Relaxed structures: CuGaTe2

In CuGaTe2, one Te atom in 16 was replaced by Se or Sb. All runs used one cell of 32 atoms, in which the atoms and the lattice relaxed.

Se substituting for Te in CuGaTe2 (I-42d), 1 in 16, relaxed in r2SCAN (VASP):
32
Lattice="6.0116 -6.0142 -0.0056 -6.0116 -6.0142 0.0056 0.0112 -6.0142 -11.9398" pbc="T T T"
Ga -2.991 -15.031 -11.932
Te 1.433 -13.566 -10.469
Te -1.463 -10.527 -10.476
Te 4.607 -10.534 -10.475
Te 1.436 -7.483 -10.486
Ga 3.029 -12.057 -8.991
Cu -0.001 -9.009 -9.003
Cu 0.013 -15.058 -8.938
Ga -3.009 -12.028 -8.945
Te -1.496 -13.606 -7.461
Te 1.508 -10.467 -7.513
Te -1.496 -7.604 -7.461
Te -4.5 -10.467 -7.409
Ga 0.017 -12.028 -5.977
Cu 3.006 -9.044 -5.989
Cu -2.991 -9.009 -5.919
Ga -0.009 -6.042 -5.936
Te 1.587 -7.552 -4.458
Te -1.587 -4.52 -4.452
Te -1.529 -10.527 -4.446
Te -4.428 -7.483 -4.436
Cu 3.013 -6.018 -2.988
Ga -0.001 -3.003 -2.99
Ga 0.062 -9.07 -2.913
Cu -3.081 -5.925 -2.883
Se 1.504 -10.521 -1.494
Te -1.504 -7.456 -1.495
Te 4.512 -7.456 -1.493
Te 1.504 -4.579 -1.494
Cu 0.078 -11.939 -0.099
Ga 2.946 -9.07 -0.075
Cu -0.005 -6.018 0

Se substituting for Te in CuGaTe2 (I-42d), 1 in 16, relaxed in PBEsol (GPAW):
32
Lattice="5.9715 -5.9734 -0.0052 -5.9715 -5.9734 0.0052 0.0104 -5.9734 -11.8771" pbc="T T T"
Ga -2.976 -14.927 -11.868
Te 1.405 -13.473 -10.415
Te -1.431 -10.458 -10.418
Te 4.596 -10.461 -10.422
Te 1.404 -7.429 -10.429
Cu -0.004 -8.946 -8.956
Cu 0.016 -14.957 -8.893
Ga 3.009 -11.972 -8.945
Ga -2.988 -11.947 -8.893
Te 1.496 -10.374 -7.476
Te -1.486 -13.538 -7.422
Te -4.468 -10.374 -7.368
Te -1.486 -7.569 -7.422
Ga 0.015 -11.947 -5.95
Cu 2.982 -8.983 -5.956
Cu -2.969 -8.946 -5.888
Ga -0.01 -5.998 -5.904
Te -1.541 -10.458 -4.426
Te 1.594 -7.5 -4.434
Te -4.376 -7.429 -4.415
Te -1.598 -4.487 -4.427
Cu 2.996 -5.98 -2.97
Ga 0.003 -2.98 -2.976
Ga 0.057 -9.01 -2.902
Cu -3.06 -5.885 -2.869
Se 1.494 -10.479 -1.486
Te -1.498 -7.385 -1.491
Te 4.486 -7.385 -1.481
Te 1.494 -4.569 -1.486
Cu 0.077 -11.858 -0.098
Ga 2.931 -9.01 -0.07
Cu -0.008 -5.98 -0.002

Sb substituting for Te in CuGaTe2 (I-42d), 1 in 16, relaxed in r2SCAN (VASP):
32
Lattice="6.0175 -6.0213 0.0073 -6.0175 -6.0213 -0.0073 -0.0145 -6.0213 -12.0868" pbc="T T T"
Cu -0.021 -12.037 -12.08
Cu -0.015 -6.044 -12.069
Te 1.439 -13.532 -10.582
Te -1.437 -10.509 -10.575
Te 4.58 -10.526 -10.58
Te 1.43 -7.54 -10.557
Cu -0.012 -15.027 -9.082
Ga -3.003 -12.026 -9.082
Ga 2.992 -12.027 -9.063
Cu -0.007 -9.037 -9.038
Te -1.513 -13.606 -7.556
Te -4.53 -10.458 -7.587
Te -1.513 -7.576 -7.556
Te 1.503 -10.458 -7.526
Cu -3.02 -9.037 -6.074
Ga -0.024 -12.026 -6.03
Cu 3.002 -9.005 -6.023
Ga -0.001 -6.006 -6.042
Te -4.457 -7.54 -4.555
Te -1.59 -10.509 -4.537
Te 1.551 -7.51 -4.523
Te -1.589 -4.505 -4.525
Ga 0.068 -9.105 -2.973
Cu -3.012 -6.044 -3.043
Cu 3.012 -6.016 -3.025
Ga -0.017 -2.995 -3.002
Sb 1.503 -10.723 -1.509
Te -1.488 -7.45 -1.528
Te 4.493 -7.45 -1.49
Te 1.503 -4.575 -1.509
Ga 2.938 -9.105 -0.045
Ga -2.995 -9.017 -0.023

Sb substituting for Te in CuGaTe2 (I-42d), 1 in 16, relaxed in PBEsol (GPAW):
32
Lattice="5.9664 -5.9706 0.0067 -5.9664 -5.9706 -0.0067 -0.0131 -5.9706 -12.0142" pbc="T T T"
Cu -0.023 -11.936 -12.009
Cu -0.019 -5.999 -11.985
Te 1.41 -13.416 -10.522
Te -1.403 -10.416 -10.514
Te 4.563 -10.433 -10.517
Te 1.398 -7.48 -10.493
Cu -0.009 -14.896 -9.027
Ga -2.974 -11.927 -9.031
Ga 2.968 -11.92 -9.01
Cu -0.004 -8.96 -8.98
Te -1.5 -13.513 -7.511
Te -4.49 -10.35 -7.545
Te 1.491 -10.35 -7.476
Te -1.5 -7.531 -7.511
Ga -0.025 -11.927 -5.991
Cu -2.996 -8.96 -6.041
Cu 2.976 -8.926 -5.987
Ga -0.001 -5.95 -6.005
Te -1.596 -10.416 -4.507
Te -4.398 -7.48 -4.528
Te 1.557 -7.446 -4.492
Te -1.596 -4.463 -4.498
Cu -2.98 -5.999 -3.036
Cu 2.99 -5.965 -3.006
Ga -0.015 -2.97 -2.981
Ga 0.071 -9.032 -2.95
Sb 1.49 -10.66 -1.5
Te -1.473 -7.368 -1.523
Te 4.453 -7.368 -1.477
Te 1.49 -4.561 -1.5
Ga 2.909 -9.032 -0.05
Ga -2.971 -8.94 -0.026
